Relaxed structures: NbRh8

In NbRh8, every Rh atom was replaced by Cu or Ru. Each began in the structure of NbRh8, and the atoms and the lattice relaxed within its symmetry.

NbRh8 (I4/mmm), relaxed in PBEsol (VASP):
{"group": "I4/mmm", "cell": {"a": 8.093, "c": 3.81}, "sites": [["Nb", "2a", 0, 0, 0], ["Rh", "8h", 0.1653, 0.1653, 0.5], ["Rh", "8i", 0, 0.3333, 0]]}

NbRh8 (I4/mmm), relaxed in OFR2 (VASP):
{"group": "I4/mmm", "cell": {"a": 8.106, "c": 3.815}, "sites": [["Nb", "2a", 0, 0, 0], ["Rh", "8h", 0.1651, 0.1651, 0.5], ["Rh", "8i", 0, 0.3332, 0]]}

NbCu8 (I4/mmm), relaxed in r2SCAN (VASP):
{"group": "I4/mmm", "cell": {"a": 7.875, "c": 3.588}, "sites": [["Cu", "8h", 0.1715, 0.1715, 0.5], ["Cu", "8i", 0, 0.3372, 0], ["Nb", "2a", 0, 0, 0]]}

NbCu8 (I4/mmm), relaxed in PBEsol (VASP):
{"group": "I4/mmm", "cell": {"a": 7.823, "c": 3.587}, "sites": [["Cu", "8h", 0.171, 0.171, 0.5], ["Cu", "8i", 0, 0.337, 0], ["Nb", "2a", 0, 0, 0]]}

NbRu8 (I4/mmm), relaxed in OFR2 (VASP):
{"group": "I4/mmm", "cell": {"a": 8.123, "c": 3.795}, "sites": [["Nb", "2a", 0, 0, 0], ["Ru", "8h", 0.1724, 0.1724, 0.5], ["Ru", "8i", 0, 0.3372, 0]]}

NbCu8 (I4/mmm), held on the lattice of NbRh8, relaxed in r2SCAN (VASP):
{"group": "I4/mmm", "cell": {"a": 8.149, "c": 3.835}, "sites": [["Cu", "8h", 0.1692, 0.1692, 0.5], ["Cu", "8i", 0, 0.3358, 0], ["Nb", "2a", 0, 0, 0]]}

NbCu8 (I4/mmm), held on the lattice of NbRh8, relaxed in PBEsol (VASP):
{"group": "I4/mmm", "cell": {"a": 8.093, "c": 3.81}, "sites": [["Cu", "8h", 0.1689, 0.1689, 0.5], ["Cu", "8i", 0, 0.3355, 0], ["Nb", "2a", 0, 0, 0]]}
